Relaxed structures: Y3Sc7

Films of Y3Sc7 with (010) faces were cut to different thicknesses. Each has the bulk's composition, and bare surfaces. The in-plane lattice was held at the bulk's, and all atoms relaxed.

Y3Sc7 (C2/m), relaxed in PBEsol:
{"group": "C2/m", "cell": {"a": 16.898, "b": 4.685, "c": 6.623, "beta": 101.72}, "sites": [["Sc", "2c", 0, 0, 0.5], ["Sc", "4i", 0.0981, 0.5, 0.2999], ["Sc", "4i", 0.1003, 0.5, 0.802], ["Sc", "4i", 0.1998, 0, 0.098], ["Y", "2a", 0, 0, 0], ["Y", "4i", 0.197, 0, 0.6021]]}

Y3Sc7 (C2/m), relaxed in r2SCAN+rVV10:
{"group": "C2/m", "cell": {"a": 17.207, "b": 4.772, "c": 6.736, "beta": 101.96}, "sites": [["Sc", "2c", 0, 0, 0.5], ["Sc", "4i", 0.0977, 0.5, 0.3], ["Sc", "4i", 0.1006, 0.5, 0.8023], ["Sc", "4i", 0.1999, 0, 0.0978], ["Y", "2a", 0, 0, 0], ["Y", "4i", 0.1965, 0, 0.6022]]}

The (010) surface of Y3Sc7 (C2/m), 4.7 Å film, relaxed in r2SCAN:
20
Lattice="17.1947 0.0374 0 -1.2653 6.6415 0 0 0 15.3427" pbc="T T F"
Y 7.965 3.339 6.246
Y 11.96 0.583 6.353
Y 3.97 6.096 6.353
Sc 8.597 0.019 6.608
Sc 4.517 2.741 6.693
Sc 11.412 3.938 6.693
Sc 15.273 1.528 6.799
Sc 1.361 1.861 6.817
Sc 14.569 4.818 6.817
Sc 0.656 5.15 6.799
Sc 6.604 1.478 8.525
Sc 9.886 1.848 8.544
Sc 6.043 4.83 8.544
Sc 9.326 5.201 8.525
Sc 3.447 0.599 8.65
Sc 12.482 6.08 8.65
Sc -0.633 3.321 8.734
Y 13.2 2.794 8.989
Y 2.73 3.885 8.989
Y 0 0 9.097

The (010) surface of Y3Sc7 (C2/m), 4.7 Å film, relaxed in PBEsol:
20
Lattice="16.8512 -0.0004 0 -1.2543 6.5032 0 0 0 15.3427" pbc="T T F"
Y 11.68 0.654 6.419
Y 7.798 3.251 6.352
Y 3.917 5.849 6.419
Sc 8.426 0 6.704
Sc 14.974 1.304 6.738
Sc 1.315 1.959 6.712
Sc 4.506 2.596 6.721
Sc 11.091 3.907 6.721
Sc 14.282 4.543 6.712
Sc 0.623 5.198 6.738
Sc 3.292 0.656 8.622
Sc 6.484 1.292 8.63
Sc 9.676 1.947 8.604
Sc -0.627 3.252 8.639
Sc 5.921 4.556 8.604
Sc 9.113 5.211 8.63
Sc 12.305 5.847 8.622
Y 12.97 2.597 8.923
Y 2.627 3.905 8.923
Y 0 0 8.991

The (010) surface of Y3Sc7 (C2/m), 4.7 Å film, relaxed in r2SCAN+rVV10:
20
Lattice="17.1326 0.0332 0 -1.2623 6.6169 0 0 0 15.3427" pbc="T T F"
Y 7.935 3.325 6.254
Y 11.911 0.581 6.352
Y 3.959 6.069 6.352
Sc 8.566 0.017 6.622
Sc 4.507 2.73 6.697
Sc 11.363 3.92 6.697
Sc 15.215 1.514 6.787
Sc 1.357 1.856 6.799
Sc 14.514 4.794 6.799
Sc 0.656 5.136 6.787
Sc 6.578 1.469 8.544
Sc 9.292 5.181 8.544
Sc 3.428 0.595 8.646
Sc 9.853 1.844 8.556
Sc 6.017 4.806 8.556
Sc 12.442 6.055 8.646
Sc -0.631 3.308 8.721
Y 13.157 2.777 8.991
Y 2.714 3.873 8.991
Y 0 0 9.089

The (010) surface of Y3Sc7 (C2/m), 7.0 Å film, relaxed in r2SCAN:
30
Lattice="17.1947 0.0374 0 -1.2653 6.6415 0 0 0 17.6853" pbc="T T F"
Y 11.839 0.812 6.39
Y 4.09 5.867 6.39
Y 7.965 3.339 6.498
Sc 1.358 1.951 6.561
Sc 14.572 4.728 6.561
Sc 15.279 1.429 6.707
Sc 0.65 5.25 6.707
Sc 4.625 2.5 6.769
Sc 11.305 4.178 6.769
Sc 8.597 0.019 7.077
Y 0 0 8.843
Sc 3.312 0.561 8.843
Sc 6.488 1.269 8.843
Sc 9.994 2.169 8.843
Y 13.274 2.793 8.843
Sc -0.633 3.321 8.843
Y 2.656 3.886 8.843
Sc 5.935 4.509 8.843
Sc 9.441 5.41 8.843
Sc 12.618 6.118 8.843
Sc 8.597 0.019 10.608
Sc 4.625 2.5 10.916
Sc 11.305 4.178 10.916
Sc 15.279 1.429 10.979
Sc 0.65 5.25 10.979
Sc 1.358 1.951 11.124
Sc 14.572 4.728 11.124
Y 7.965 3.339 11.187
Y 11.839 0.812 11.295
Y 4.09 5.867 11.295

The (010) surface of Y3Sc7 (C2/m), 7.0 Å film, relaxed in PBEsol:
30
Lattice="16.8512 -0.0004 0 -1.2543 6.5032 0 0 0 17.6853" pbc="T T F"
Y 11.622 0.685 6.446
Y 3.975 5.818 6.446
Y 7.798 3.251 6.493
Sc 1.321 1.931 6.626
Sc 14.276 4.571 6.626
Sc 14.964 1.334 6.703
Sc 0.633 5.168 6.703
Sc 4.527 2.527 6.762
Sc 11.07 3.976 6.762
Sc 8.426 0 7.084
Y 0 0 8.843
Sc 3.239 0.6 8.843
Sc 6.367 1.3 8.843
Sc 9.788 2.07 8.843
Y 13.006 2.631 8.843
Sc -0.627 3.252 8.843
Y 2.59 3.872 8.843
Sc 5.809 4.433 8.843
Sc 9.23 5.203 8.843
Sc 12.358 5.903 8.843
Sc 8.426 0 10.601
Sc 4.527 2.527 10.923
Sc 11.07 3.976 10.923
Sc 14.964 1.334 10.982
Sc 0.633 5.168 10.982
Sc 1.321 1.931 11.059
Sc 14.276 4.571 11.059
Y 11.622 0.685 11.239
Y 7.798 3.251 11.193
Y 3.975 5.818 11.239

The (010) surface of Y3Sc7 (C2/m), 7.0 Å film, relaxed in r2SCAN+rVV10:
30
Lattice="17.1326 0.0332 0 -1.2623 6.6169 0 0 0 17.6853" pbc="T T F"
Y 11.789 0.822 6.383
Y 4.082 5.828 6.383
Y 7.935 3.325 6.483
Sc 1.355 1.939 6.56
Sc 14.516 4.711 6.56
Sc 15.221 1.422 6.693
Sc 0.649 5.228 6.693
Sc 4.613 2.477 6.767
Sc 11.258 4.173 6.767
Sc 8.566 0.017 7.075
Y 0 0 8.843
Sc 3.301 0.545 8.843
Sc 6.468 1.253 8.843
Sc 9.95 2.17 8.843
Y 13.224 2.785 8.843
Sc -0.631 3.308 8.843
Y 2.646 3.865 8.843
Sc 5.92 4.481 8.843
Sc 9.402 5.397 8.843
Sc 12.57 6.105 8.843
Sc 8.566 0.017 10.61
Sc 4.613 2.477 10.918
Sc 11.258 4.173 10.918
Sc 15.221 1.422 10.992
Sc 0.649 5.228 10.992
Sc 1.355 1.939 11.125
Sc 14.516 4.711 11.125
Y 7.935 3.325 11.202
Y 11.789 0.822 11.302
Y 4.082 5.828 11.302

The (010) surface of Y3Sc7 (C2/m), 9.4 Å film, relaxed in r2SCAN:
40
Lattice="17.1947 0.0374 0 -1.2653 6.6415 0 0 0 20.028" pbc="T T F"
Y 11.874 0.715 6.451
Y 7.965 3.339 6.481
Y 4.055 5.964 6.451
Sc 15.314 1.376 6.632
Sc 1.379 1.987 6.632
Sc 14.55 4.692 6.632
Sc 0.616 5.303 6.632
Sc 4.619 2.601 6.721
Sc 11.31 4.078 6.721
Sc 8.597 0.019 6.847
Y 0 0 8.81
Sc 3.29 0.664 8.816
Sc 6.583 1.315 8.781
Sc 9.922 2.046 8.792
Y 13.306 2.718 8.779
Y 2.623 3.961 8.779
Sc 6.007 4.633 8.792
Sc 9.347 5.363 8.781
Sc 12.639 6.014 8.816
Sc -0.633 3.321 8.859
Sc 8.597 0.019 11.169
Y 11.853 0.659 11.249
Sc 15.237 1.331 11.236
Sc 1.382 2.024 11.247
Sc 4.674 2.675 11.212
Y 7.965 3.339 11.218
Sc 11.255 4.004 11.212
Sc 14.547 4.655 11.247
Sc 0.692 5.348 11.236
Y 4.077 6.02 11.249
Sc -0.633 3.321 13.181
Sc 3.345 0.739 13.307
Sc 12.584 5.94 13.307
Sc 6.586 1.352 13.396
Sc 9.846 2.001 13.396
Sc 6.084 4.678 13.396
Sc 9.344 5.326 13.396
Y 0 0 13.547
Y 13.285 2.662 13.577
Y 2.644 4.017 13.577

The (010) surface of Y3Sc7 (C2/m), 9.4 Å film, relaxed in PBEsol:
40
Lattice="16.8512 -0.0004 0 -1.2543 6.5032 0 0 0 20.028" pbc="T T F"
Y 11.656 0.65 6.532
Y 7.798 3.251 6.523
Y 3.941 5.853 6.532
Sc 14.982 1.321 6.696
Sc 1.321 1.934 6.689
Sc 4.524 2.57 6.738
Sc 11.073 3.933 6.738
Sc 14.276 4.569 6.689
Sc 0.615 5.182 6.696
Sc 8.426 0 6.807
Sc 3.23 0.646 8.831
Sc 6.467 1.297 8.796
Sc 9.723 1.962 8.796
Y 13.023 2.624 8.826
Y 2.574 3.878 8.826
Sc 5.873 4.541 8.796
Sc 9.13 5.206 8.796
Sc 12.367 5.857 8.831
Y 0 0 8.862
Sc -0.627 3.252 8.866
Sc 8.426 0 11.162
Y 11.627 0.626 11.202
Sc 14.926 1.289 11.232
Sc 1.331 1.954 11.232
Sc 4.568 2.605 11.197
Y 7.798 3.251 11.166
Sc 11.029 3.897 11.197
Sc 14.266 4.548 11.232
Sc 0.671 5.213 11.232
Y 3.97 5.876 11.202
Sc -0.627 3.252 13.221
Sc 3.274 0.681 13.29
Sc 6.478 1.317 13.339
Sc 9.668 1.93 13.332
Sc 5.929 4.573 13.332
Sc 9.119 5.185 13.339
Sc 12.323 5.821 13.29
Y 0 0 13.505
Y 12.994 2.601 13.496
Y 2.603 3.901 13.496

The (010) surface of Y3Sc7 (C2/m), 9.4 Å film, relaxed in r2SCAN+rVV10:
40
Lattice="17.1326 0.0332 0 -1.2623 6.6169 0 0 0 20.028" pbc="T T F"
Y 11.832 0.709 6.446
Y 4.038 5.941 6.446
Y 7.935 3.325 6.473
Sc 15.257 1.367 6.631
Sc 1.373 1.98 6.631
Sc 14.497 4.67 6.631
Sc 0.613 5.283 6.631
Sc 4.604 2.592 6.721
Sc 11.266 4.058 6.721
Sc 8.566 0.017 6.847
Y 0 0 8.815
Sc 3.279 0.661 8.82
Sc 6.561 1.311 8.786
Sc 9.887 2.036 8.795
Y 13.254 2.701 8.783
Y 2.616 3.949 8.783
Sc 5.983 4.614 8.795
Sc 9.31 5.339 8.786
Sc 12.591 5.989 8.82
Sc -0.631 3.308 8.861
Sc 8.566 0.017 11.167
Y 11.813 0.657 11.245
Sc 15.181 1.322 11.233
Sc 1.374 2.014 11.242
Sc 4.656 2.664 11.208
Y 7.935 3.325 11.213
Sc 11.215 3.986 11.208
Sc 14.496 4.636 11.242
Sc 0.689 5.328 11.233
Y 4.057 5.993 11.245
Sc -0.631 3.308 13.181
Sc 3.331 0.733 13.307
Sc 12.539 5.917 13.307
Sc 6.562 1.345 13.397
Sc 9.811 1.991 13.397
Sc 6.06 4.659 13.397
Sc 9.308 5.306 13.397
Y 0 0 13.555
Y 13.236 2.649 13.582
Y 2.635 4.001 13.582
